Relaxed structures: Ba2Ag4Sn3Bi

One point defect at a time was put into Ba2Ag4Sn3Bi: Ba-on-Ag antisite (site 2 of 3); Bi-on-Ag antisite (site 2 of 3); Ag-on-Sn antisite (5-fold site). The perfect cell has 30 atoms. Its lattice was held, and the atoms relaxed.

A neutral Ba-on-Ag antisite (site 2 of 3) in Ba2Ag4Sn3Bi (P-4m2), 30-atom cell, relaxed in r2SCAN:
{"group": "C222", "cell": {"a": 6.887, "b": 20.66, "c": 11.613}, "sites": [["Ag", "2a", 0, 0, 0], ["Ag", "4g", 0, 0.1779, 0], ["Ag", "4g", 0, 0.3321, 0], ["Ag", "4k", 0.25, 0.25, 0.364], ["Ag", "8l", 0.249, 0.4169, 0.6348], ["Ba", "2b", 0, 0.5, 0], ["Ba", "4k", 0.25, 0.25, 0.7522], ["Ba", "8l", 0.2498, 0.4149, 0.2526], ["Bi", "2d", 0, 0, 0.5], ["Bi", "4h", 0, 0.3328, 0.5], ["Sn", "2c", 0, 0.5, 0.5], ["Sn", "4h", 0, 0.167, 0.5], ["Sn", "4k", 0.25, 0.25, 0.1297], ["Sn", "8l", 0.2123, 0.0961, 0.8656]]}

A neutral Ba-on-Ag antisite (site 2 of 3) in Ba2Ag4Sn3Bi (P-4m2), 30-atom cell, relaxed in PBEsol:
{"group": "C222", "cell": {"a": 6.796, "b": 20.388, "c": 11.47}, "sites": [["Ag", "2a", 0, 0, 0], ["Ag", "4g", 0, 0.1794, 0], ["Ag", "4g", 0, 0.3319, 0], ["Ag", "4k", 0.25, 0.25, 0.366], ["Ag", "8l", 0.2488, 0.4174, 0.6359], ["Ba", "2b", 0, 0.5, 0], ["Ba", "4k", 0.25, 0.25, 0.7515], ["Ba", "8l", 0.2487, 0.4152, 0.2513], ["Bi", "2d", 0, 0, 0.5], ["Bi", "4h", 0, 0.3336, 0.5], ["Sn", "2c", 0, 0.5, 0.5], ["Sn", "4h", 0, 0.1663, 0.5], ["Sn", "4k", 0.25, 0.25, 0.1323], ["Sn", "8l", 0.2115, 0.0964, 0.8669]]}

A neutral Bi-on-Ag antisite (site 2 of 3) in Ba2Ag4Sn3Bi (P-4m2), 30-atom cell, relaxed in r2SCAN:
{"group": "C222", "cell": {"a": 6.887, "b": 20.66, "c": 11.613}, "sites": [["Ag", "2a", 0, 0, 0], ["Ag", "4g", 0, 0.1742, 0], ["Ag", "4g", 0, 0.3291, 0], ["Ag", "4k", 0.25, 0.25, 0.3655], ["Ag", "8l", 0.2466, 0.4179, 0.638], ["Ba", "4k", 0.25, 0.25, 0.7516], ["Ba", "8l", 0.2482, 0.4167, 0.2455], ["Bi", "2b", 0, 0.5, 0], ["Bi", "2d", 0, 0, 0.5], ["Bi", "4h", 0, 0.3337, 0.5], ["Sn", "2c", 0, 0.5, 0.5], ["Sn", "4h", 0, 0.1654, 0.5], ["Sn", "4k", 0.25, 0.25, 0.1317], ["Sn", "8l", 0.2312, 0.0902, 0.8709]]}

A neutral Bi-on-Ag antisite (site 2 of 3) in Ba2Ag4Sn3Bi (P-4m2), 30-atom cell, relaxed in PBEsol:
{"group": "C222", "cell": {"a": 6.796, "b": 20.388, "c": 11.47}, "sites": [["Ag", "2a", 0, 0, 0], ["Ag", "4g", 0, 0.1749, 0], ["Ag", "4g", 0, 0.3302, 0], ["Ag", "4k", 0.25, 0.25, 0.3658], ["Ag", "8l", 0.2472, 0.4178, 0.6379], ["Ba", "4k", 0.25, 0.25, 0.7514], ["Ba", "8l", 0.2472, 0.4169, 0.2451], ["Bi", "2b", 0, 0.5, 0], ["Bi", "2d", 0, 0, 0.5], ["Bi", "4h", 0, 0.3338, 0.5], ["Sn", "2c", 0, 0.5, 0.5], ["Sn", "4h", 0, 0.1655, 0.5], ["Sn", "4k", 0.25, 0.25, 0.1321], ["Sn", "8l", 0.2283, 0.0908, 0.8707]]}

A neutral Ag-on-Sn antisite (5-fold site) in Ba2Ag4Sn3Bi (P-4m2), 30-atom cell, relaxed in r2SCAN:
30
Lattice="4.8695 4.8695 0 -4.8695 9.739 0 0 0 11.6131" pbc="T T T"
Ag -0.029 5.047 0.056
Ag 2.256 7.335 0.054
Ag -2.256 12.143 0.054
Ag 0.029 14.431 0.056
Sn 2.435 4.87 1.34
Sn -2.422 9.727 1.405
Sn 2.422 9.751 1.405
Ba 0 2.435 2.735
Ba -0.025 7.332 2.832
Ba 0.025 12.146 2.832
Ag 2.435 4.87 4.096
Ag -2.412 4.856 4.173
Ag -2.457 9.752 4.173
Bi -0.036 0.083 5.807
Sn 2.394 2.466 5.81
Bi 0.036 4.786 5.807
Sn -2.435 7.304 5.793
Sn 2.475 7.273 5.81
Bi 0 9.739 5.786
Ag 0.012 7.269 7.356
Ag -0.012 12.209 7.356
Ag 0 2.435 7.653
Ba -2.404 4.837 8.767
Ba -2.466 9.772 8.767
Ba 2.435 4.87 8.903
Sn -0.085 7.379 10.087
Sn 0.085 12.099 10.087
Ag 0 2.435 10.438
Ag -2.435 7.304 11.576
Ag 0 9.739 11.569

A neutral Ag-on-Sn antisite (5-fold site) in Ba2Ag4Sn3Bi (P-4m2), 30-atom cell, relaxed in PBEsol:
30
Lattice="4.8055 4.8055 0 -4.8055 9.611 0 0 0 11.4698" pbc="T T T"
Ag -0.032 4.953 0.041
Ag 2.254 7.241 0.039
Ag -2.254 11.981 0.039
Ag 0.032 14.27 0.041
Sn 2.403 4.806 1.329
Sn -2.386 9.596 1.401
Sn 2.386 9.626 1.401
Ba 0 2.403 2.687
Ba -0.021 7.23 2.784
Ba 0.021 11.992 2.784
Ag -2.385 4.791 4.127
Ag 2.403 4.806 4.053
Ag -2.421 9.626 4.127
Bi -0.031 0.071 5.732
Sn 2.369 2.43 5.737
Bi 0.031 4.735 5.732
Sn -2.403 7.208 5.721
Sn 2.437 7.181 5.737
Bi 0 9.611 5.722
Ag 0.01 7.177 7.275
Ag -0.01 12.045 7.275
Ag 0 2.403 7.527
Ba -2.364 4.766 8.672
Ba -2.442 9.651 8.672
Ba 2.403 4.806 8.802
Sn -0.078 7.278 9.972
Sn 0.078 11.944 9.972
Ag 0 2.403 10.288
Ag -2.403 7.208 11.446
Ag 0 9.611 11.44
